Ca6Tl2O (Fm-3m)

Ca6Tl2O was built from Ca6In2O (Fm-3m) by replacing In by Tl.

The DFT code relaxed the cell in r2SCAN, with the DFT code's soft PAW datasets, plane waves to 500 eV, Gaussian smearing of 0.1 eV. A copy was also relaxed with the hybrid HSE06, PBEsol and the machine-learned potential SevenNet-l3i5.

Computing times, on virtual CPUs of a shared Intel Xeon server
Method | k-points | One run
r2SCAN | 6×6×6 | 58 s on 1 CPU
PBEsol | 6×6×6 | 26 s on 1 CPU
r2SCAN+D3(BJ)-ATM | 6×6×6 | 31 s on 1 CPU
HISS | 6×6×6 | 43 s on 8 CPUs
HSE06 | 6×6×6 | 53 s on 8 CPUs
SevenNet-l3i5 | n/a | under 1 s on 1 CPU
One run is the wall time to compute the 9-atom cell from scratch, at fixed geometry with those k-points, plus any analysis of its bands, orbitals and charges, which differs between methods.

A machine-learned potential finds that this structure, once disturbed, distorts and gains at least 10 meV per atom. HSE06 tends to make a metal's bands too wide and its moments too large, so a GGA is often nearer to measurement. The density of states is a broadened average over interpolated bands, and can be 20% or more from the value at the Fermi level itself.

The crystal is cubic (Fm-3m). Its primitive cell in fractional coordinates:
a, b, c = 7.018, 7.018, 7.018 Å; α, β, γ = 60°, 60°, 60°
O 0 0 0
Ca 0.7574 0.2426 0.2426
Ca 0.2426 0.7574 0.7574
Ca 0.2426 0.7574 0.2426
Ca 0.7574 0.2426 0.7574
Ca 0.2426 0.2426 0.7574
Ca 0.7574 0.7574 0.2426
Tl 0.25 0.25 0.25
Tl 0.75 0.75 0.75

Property | r2SCAN | HSE06 | PBEsol | SevenNet-l3i5
Formation energy (eV/atom) | −0.963 | −0.868 | −0.909 | −0.847
Volume per atom (Å³) | 27.15 | 27.73 | 26.45 | 28.33
Bulk modulus (GPa) | n/a | n/a | n/a | 24
Density of states at E_F (states/eV per atom) | 1.00 | 0.88 | 1.06 | n/a
Highest phonon at Γ (cm⁻¹) | n/a | 284 | 293 | 232

It has no band gap in r2SCAN, and the states at the Fermi level are mainly Tl p and Ca d. It has none in HISS or HSE06 either.

At 0 K, r2SCAN finds almost no stiffness against one strain.